Relaxed structures: VMo7

In VMo7, every V atom was replaced by Ti or Ta. Each began in the structure of VMo7, and the atoms and the lattice relaxed within its symmetry.

VMo7 (P4/mmm), relaxed in BLYP (VASP):
{"group": "P4/mmm", "cell": {"a": 4.499, "c": 6.379}, "sites": [["Mo", "1b", 0, 0, 0.5], ["Mo", "1c", 0.5, 0.5, 0], ["Mo", "1d", 0.5, 0.5, 0.5], ["Mo", "4i", 0, 0.5, 0.2474], ["V", "1a", 0, 0, 0]]}

VMo7 (P4/mmm), relaxed in SOGGA11 (VASP):
{"group": "P4/mmm", "cell": {"a": 4.423, "c": 6.268}, "sites": [["Mo", "1b", 0, 0, 0.5], ["Mo", "1c", 0.5, 0.5, 0], ["Mo", "1d", 0.5, 0.5, 0.5], ["Mo", "4i", 0, 0.5, 0.2493], ["V", "1a", 0, 0, 0]]}

VMo7 (P4/mmm), relaxed in r2SCAN+SOC (our DFT code):
{"group": "P4/mmm", "cell": {"a": 4.423, "c": 6.272}, "sites": [["Mo", "1b", 0, 0, 0.5], ["Mo", "1c", 0.5, 0.5, 0], ["Mo", "1d", 0.5, 0.5, 0.5], ["Mo", "4i", 0, 0.5, 0.2477], ["V", "1a", 0, 0, 0]]}

VMo7 (P4/mmm), relaxed in HISS+SOC (our DFT code):
{"group": "P4/mmm", "cell": {"a": 4.401, "c": 6.208}, "sites": [["Mo", "1b", 0, 0, 0.5], ["Mo", "1c", 0.5, 0.5, 0], ["Mo", "1d", 0.5, 0.5, 0.5], ["Mo", "4i", 0, 0.5, 0.2477], ["V", "1a", 0, 0, 0]]}

TiMo7 (P4/mmm), relaxed in HISS+SOC (our DFT code):
{"group": "P4/mmm", "cell": {"a": 4.423, "c": 6.26}, "sites": [["Mo", "1b", 0, 0, 0.5], ["Mo", "1c", 0.5, 0.5, 0], ["Mo", "1d", 0.5, 0.5, 0.5], ["Mo", "4i", 0, 0.5, 0.2523], ["Ti", "1a", 0, 0, 0]]}

TiMo7 (P4/mmm), relaxed in HSE06 (our DFT code):
{"group": "P4/mmm", "cell": {"a": 4.431, "c": 6.268}, "sites": [["Mo", "1b", 0, 0, 0.5], ["Mo", "1c", 0.5, 0.5, 0], ["Mo", "1d", 0.5, 0.5, 0.5], ["Mo", "4i", 0, 0.5, 0.2519], ["Ti", "1a", 0, 0, 0]]}

TaMo7 (P4/mmm), relaxed in BLYP (VASP):
{"group": "P4/mmm", "cell": {"a": 4.552, "c": 6.458}, "sites": [["Mo", "1b", 0, 0, 0.5], ["Mo", "1c", 0.5, 0.5, 0], ["Mo", "1d", 0.5, 0.5, 0.5], ["Mo", "4i", 0, 0.5, 0.2529], ["Ta", "1a", 0, 0, 0]]}

TaMo7 (P4/mmm), relaxed in SOGGA11 (VASP):
{"group": "P4/mmm", "cell": {"a": 4.471, "c": 6.345}, "sites": [["Mo", "1b", 0, 0, 0.5], ["Mo", "1c", 0.5, 0.5, 0], ["Mo", "1d", 0.5, 0.5, 0.5], ["Mo", "4i", 0, 0.5, 0.2539], ["Ta", "1a", 0, 0, 0]]}

TaMo7 (P4/mmm), relaxed in r2SCAN+SOC (our DFT code):
{"group": "P4/mmm", "cell": {"a": 4.475, "c": 6.349}, "sites": [["Mo", "1b", 0, 0, 0.5], ["Mo", "1c", 0.5, 0.5, 0], ["Mo", "1d", 0.5, 0.5, 0.5], ["Mo", "4i", 0, 0.5, 0.253], ["Ta", "1a", 0, 0, 0]]}

TaMo7 (P4/mmm), relaxed in HISS+SOC (our DFT code):
{"group": "P4/mmm", "cell": {"a": 4.455, "c": 6.295}, "sites": [["Mo", "1b", 0, 0, 0.5], ["Mo", "1c", 0.5, 0.5, 0], ["Mo", "1d", 0.5, 0.5, 0.5], ["Mo", "4i", 0, 0.5, 0.2539], ["Ta", "1a", 0, 0, 0]]}

TaMo7 (P4/mmm), relaxed in HSE06 (our DFT code):
{"group": "P4/mmm", "cell": {"a": 4.461, "c": 6.303}, "sites": [["Mo", "1b", 0, 0, 0.5], ["Mo", "1c", 0.5, 0.5, 0], ["Mo", "1d", 0.5, 0.5, 0.5], ["Mo", "4i", 0, 0.5, 0.2536], ["Ta", "1a", 0, 0, 0]]}
